Relaxed structures: NaLuO2

Biaxial strain was applied to NaLuO2 in the (001) plane. Positive strain is tensile. Indices refer to the conventional cell of the ordered crystal (I41/amd). The atoms and the rest of the lattice relaxed, so that the only stress is the imposed one.

NaLuO2 (I41/amd), +0.75% biaxial strain in the (001) plane, relaxed in PBE (VASP):
{"group": "I4_1/amd", "origin": 2, "cell": {"a": 4.566, "c": 9.98}, "sites": [["Lu", "4a", 0, 0.25, 0.875], ["Na", "4b", 0, 0.25, 0.375], ["O", "8e", 0, 0.25, 0.0971]]}

NaLuO2 (I41/amd), +1.5% biaxial strain in the (001) plane, relaxed in PBE (VASP):
{"group": "I4_1/amd", "origin": 2, "cell": {"a": 4.6, "c": 9.913}, "sites": [["Lu", "4a", 0, 0.25, 0.875], ["Na", "4b", 0, 0.25, 0.375], ["O", "8e", 0, 0.25, 0.098]]}

NaLuO2 (I41/amd), +2.25% biaxial strain in the (001) plane, relaxed in PBE (VASP):
{"group": "I4_1/amd", "origin": 2, "cell": {"a": 4.634, "c": 9.85}, "sites": [["Lu", "4a", 0, 0.25, 0.875], ["Na", "4b", 0, 0.25, 0.375], ["O", "8e", 0, 0.25, 0.0988]]}

NaLuO2 (I41/amd), +2.25% biaxial strain in the (001) plane, other dimensions held, relaxed in PBE (VASP):
{"group": "I4_1/amd", "origin": 2, "cell": {"a": 4.634, "c": 10.052}, "sites": [["Lu", "4a", 0, 0.25, 0.875], ["Na", "4b", 0, 0.25, 0.375], ["O", "8e", 0, 0.25, 0.0959]]}
